Relaxed structures: Hf6NiSb2

One point defect at a time was put into Hf6NiSb2: Sb vacancy; Hf vacancy (14-fold site). The perfect cell has 27 atoms. Its lattice was held, and the atoms relaxed.

A neutral Sb vacancy in Hf6NiSb2 (P31m), 27-atom cell, relaxed in PBE:
{"group": "R3", "cell": {"a": 13.363, "c": 10.892}, "sites": [["Hf", "9b", 0.0659, 0.1988, 0.6746], ["Hf", "9b", 0.0673, 0.1983, 0.333], ["Hf", "9b", 0.0676, 0.2003, 0.9925], ["Hf", "9b", 0.1597, 0.7449, 0.17], ["Hf", "9b", 0.1616, 0.7473, 0.8277], ["Hf", "9b", 0.1621, 0.7473, 0.5022], ["Ni", "9b", 0.0005, 0.6695, 0.3334], ["Sb", "3a", 0, 0, 0.1593], ["Sb", "3a", 0, 0, 0.5068], ["Sb", "9b", 0.0048, 0.3351, 0.1668]]}

A neutral Hf vacancy (14-fold site) in Hf6NiSb2 (P31m), 27-atom cell, relaxed in PBE:
26
Lattice="-3.8575 -6.6813 3.6307 7.7149 0 3.6307 -3.8575 6.6813 3.6307" pbc="T T T"
Hf 0.934 -1.592 1.757
Hf 0.934 1.592 1.757
Hf -1.835 0 1.946
Ni 0.092 0 3.642
Hf -1.512 -2.684 3.653
Hf 3.028 0 3.669
Hf -1.512 2.684 3.653
Hf -1.843 0 5.33
Sb -3.855 -2.24 5.44
Sb 3.858 -2.236 5.437
Sb -3.855 2.24 5.44
Sb 3.858 2.236 5.437
Sb 0.056 -4.527 5.452
Hf 0.923 -1.609 5.518
Hf 0.923 1.609 5.518
Sb 0.056 4.527 5.452
Hf -1.532 -2.649 7.221
Hf -4.638 0 7.229
Hf -1.532 2.649 7.221
Hf 2.336 -4.092 7.272
Ni -0.13 0 7.334
Hf 3.067 0 7.262
Hf 2.336 4.092 7.272
Hf 0.924 -1.596 9.067
Hf 0.924 1.596 9.067
Ni -0.144 0 10.813
